Relaxed structures: MoReS2Te2

Films of MoReS2Te2 with (110) faces were cut to different thicknesses. Each has the bulk's composition, and bare surfaces. Indices refer to the conventional cell of the ordered crystal (Imm2). On the cubic axes of the simpler crystal in which Mo and Re aren't told apart, (110) is of the type {100}. The in-plane lattice was held at the bulk's, and all atoms relaxed.

MoReS2Te2 (Imm2), relaxed in PBEsol:
{"group": "Imm2", "cell": {"a": 6.965, "b": 7.232, "c": 10.157}, "sites": [["Mo", "4d", 0, 0.3083, 0.0956], ["Re", "4c", 0.196, 0.5, 0.9027], ["S", "4c", 0.2334, 0, 0.6278], ["S", "4d", 0, 0.2425, 0.8699], ["Te", "4c", 0.249, 0, 0.1323], ["Te", "4d", 0, 0.2434, 0.3717]]}

The (110) surface of MoReS2Te2 (Imm2), 5.0 Å film, relaxed in PBEsol:
12
Lattice="7.1416 -0.0176 0 -0.0653 7.1413 0 0 0 15.6717" pbc="T T F"
Te 7.013 1.982 5.975
Te 7.014 4.868 6.018
S 3.379 1.58 6.521
S 3.368 5.268 6.533
Re 2.023 3.422 6.889
Mo 4.775 3.429 6.879
Mo 3.406 2.052 8.793
Re 3.395 4.803 8.782
S 1.558 3.446 9.138
S 5.247 3.46 9.151
Te 1.917 6.944 9.654
Te 4.804 6.965 9.697

The (110) surface of MoReS2Te2 (Imm2), 10.1 Å film, relaxed in PBEsol:
24
Lattice="7.1416 -0.0176 0 -0.0653 7.1413 0 0 0 20.6972" pbc="T T F"
Te 7.041 2.248 5.78
S 3.41 1.606 6.463
Te 7.063 5.111 6.644
S 3.394 5.236 6.611
Re 2.03 3.413 6.982
Mo 4.811 3.425 6.995
Mo 3.4 1.988 8.826
Re 3.38 4.766 8.908
Te 1.606 6.874 9.069
Te 5.084 6.922 9.07
S 1.531 3.355 9.198
S 5.243 3.372 9.244
S 6.926 1.579 11.499
S 6.869 5.009 11.453
Te 3.408 1.481 11.628
Te 3.317 5.144 11.627
Re 5.463 6.862 11.789
Mo 1.099 6.878 11.871
Re 6.872 1.08 13.715
Mo 6.813 5.441 13.703
Te 5.142 3.178 14.053
S 4.993 6.845 14.087
S 1.481 6.871 14.234
Te 0.863 3.236 14.917

The (110) surface of MoReS2Te2 (Imm2), 15.1 Å film, relaxed in PBEsol:
36
Lattice="7.1416 -0.0176 0 -0.0653 7.1413 0 0 0 25.7228" pbc="T T F"
Te 7.018 2.25 5.731
S 3.392 1.6 6.423
Te 7.045 5.113 6.615
S 3.377 5.229 6.602
Re 2.01 3.404 6.946
Mo 4.791 3.415 6.966
Mo 3.37 1.961 8.784
Re 3.355 4.739 8.894
Te 1.567 6.842 9.073
Te 5.052 6.893 9.143
S 1.505 3.327 9.162
S 5.217 3.342 9.217
S 6.809 4.998 11.542
Te 3.349 1.469 11.574
S 6.869 1.573 11.56
Te 3.282 5.111 11.615
Mo 1.051 6.871 11.883
Re 5.435 6.856 11.886
Re 6.853 1.077 13.837
Mo 6.809 5.46 13.84
Te 5.085 3.216 14.149
Te 1.442 3.259 14.108
S 4.938 6.837 14.163
S 1.513 6.874 14.181
S 3.224 1.336 16.506
Te 6.813 1.459 16.58
S 3.215 5.048 16.561
Te 6.841 4.945 16.65
Re 1.815 3.188 16.829
Mo 4.593 3.192 16.939
Mo 3.149 1.762 18.757
Re 3.14 4.542 18.777
S 1.325 3.163 19.121
Te 1.4 6.637 19.108
S 4.954 3.173 19.3
Te 4.263 6.684 19.992
